Relaxed structures: SrCaZnPAs

One point defect at a time was put into SrCaZnPAs: P vacancy; Zn-on-P antisite. The perfect cell has 30 atoms. Its lattice was held, and the atoms relaxed.

A neutral P vacancy in SrCaZnPAs (Cmc21), 30-atom cell, relaxed in r2SCAN:
29
Lattice="4.2238 0 -6.8728 6.3358 -8.2821 0 -6.3358 -8.2821 0" pbc="T T T"
P 0.054 -9.217 -6.835
P 8.387 -9.218 -6.823
Sr 4.221 -3.286 -6.841
As 4.227 -13.839 -6.57
As 2.126 -5.565 -6.541
As 6.316 -5.561 -6.509
Zn 0.004 -6.754 -5.896
Zn 8.447 -6.774 -5.886
Zn 4.217 -6.758 -5.801
Ca -2.094 -8.678 -4.821
Ca 2.077 -8.616 -4.789
Ca 6.349 -8.617 -4.778
P 2.135 -15.615 -3.376
Sr -0.004 -13.268 -3.404
Sr 4.255 -13.276 -3.445
P -0.005 -7.327 -3.389
Sr 2.086 -4.974 -3.421
P 4.205 -7.317 -3.342
As 2.158 -11.011 -3.214
As -2.135 -11.015 -3.15
As -0.013 -2.673 -3.107
Zn 2.131 -1.485 -2.456
Zn 4.199 -9.761 -2.447
Zn 0.013 -9.959 -2.257
Ca -2.017 -7.909 -1.386
Ca 2.016 -7.895 -1.376
Ca 6.335 -7.9 -1.382
Sr 2.148 -11.62 -0.082
Sr -2.143 -11.628 -0.029

A neutral P vacancy in SrCaZnPAs (Cmc21), 30-atom cell, relaxed in PBEsol:
29
Lattice="4.1886 0 -6.7848 6.283 -8.1926 0 -6.283 -8.1926 0" pbc="T T T"
Sr 4.186 -3.242 -6.752
P 0.049 -9.127 -6.738
P 8.322 -9.124 -6.726
As 4.193 -13.683 -6.487
As 2.11 -5.5 -6.464
As 6.261 -5.491 -6.436
Zn 0.004 -6.696 -5.827
Zn 8.376 -6.702 -5.817
Zn 4.185 -6.627 -5.693
Ca -2.086 -8.582 -4.765
Ca 2.074 -8.528 -4.739
Ca 6.293 -8.524 -4.72
Sr 4.218 -13.143 -3.394
Sr 2.067 -4.927 -3.365
P 2.114 -15.446 -3.325
Sr -0.002 -13.123 -3.345
P -0.002 -7.277 -3.332
P 4.172 -7.234 -3.291
As 2.136 -10.897 -3.17
As -2.115 -10.904 -3.112
As -0.014 -2.663 -3.081
Zn 4.169 -9.667 -2.415
Zn 2.109 -1.476 -2.431
Zn 0.01 -9.8 -2.294
Ca -2.023 -7.829 -1.372
Ca 2.019 -7.818 -1.361
Ca 6.283 -7.82 -1.364
Sr 2.126 -11.491 -0.064
Sr -2.122 -11.5 -0.025

A neutral Zn-on-P antisite in SrCaZnPAs (Cmc21), 30-atom cell, spin-polarized, relaxed in r2SCAN:
30
Lattice="4.2238 0 -6.8728 6.3358 -8.2821 0 -6.3358 -8.2821 0" pbc="T T T"
Zn 4.238 -9.179 -6.865
P 0.007 -9.218 -6.816
P 8.455 -9.223 -6.812
Sr 4.21 -3.301 -6.805
As 4.23 -13.824 -6.553
As 2.111 -5.564 -6.47
As 6.319 -5.566 -6.512
Zn -0.019 -6.756 -5.897
Zn 8.457 -6.761 -5.879
Zn 4.221 -6.855 -5.817
Ca -2.106 -8.681 -4.813
Ca 2.043 -8.602 -4.778
Ca 6.398 -8.648 -4.774
Sr 4.257 -13.251 -3.475
P 2.13 -15.597 -3.379
Sr -0.008 -13.275 -3.426
Sr 2.088 -4.992 -3.394
P -0.023 -7.371 -3.295
P 4.229 -7.315 -3.32
As -2.15 -11.042 -3.187
As 2.156 -11.009 -3.233
As -0.001 -2.701 -3.082
Zn 4.226 -9.764 -2.462
Zn -0.019 -9.927 -2.394
Zn 2.122 -1.509 -2.441
Ca 2.164 -7.868 -1.379
Ca 6.335 -7.887 -1.377
Ca -2.169 -7.829 -1.391
Sr 2.193 -11.615 -0.095
Sr -2.177 -11.615 -0.046

A neutral Zn-on-P antisite in SrCaZnPAs (Cmc21), 30-atom cell, spin-polarized, relaxed in PBEsol:
30
Lattice="4.1886 0 -6.7848 6.283 -8.1926 0 -6.283 -8.1926 0" pbc="T T T"
Zn 4.194 -9.121 -6.751
P 0.03 -9.125 -6.724
P 8.347 -9.13 -6.715
Sr 4.179 -3.262 -6.714
As 4.194 -13.686 -6.475
As 2.103 -5.496 -6.41
As 6.268 -5.486 -6.431
Zn 4.195 -6.767 -5.768
Zn -0.008 -6.696 -5.82
Zn 8.377 -6.696 -5.809
Ca -2.093 -8.574 -4.759
Ca 2.051 -8.515 -4.717
Ca 6.326 -8.549 -4.698
Sr -0.009 -13.131 -3.368
Sr 4.219 -13.1 -3.43
Sr 2.075 -4.928 -3.359
P 2.109 -15.427 -3.326
P -0.016 -7.284 -3.277
P 4.19 -7.225 -3.272
As 2.126 -10.897 -3.177
As -2.121 -10.918 -3.145
As -0.001 -2.677 -3.035
Zn -0.005 -9.784 -2.392
Zn 4.177 -9.658 -2.425
Zn 2.11 -1.487 -2.411
Ca -2.129 -7.751 -1.388
Ca 2.124 -7.767 -1.372
Ca 6.279 -7.818 -1.359
Sr 2.156 -11.512 -0.072
Sr -2.146 -11.505 -0.03
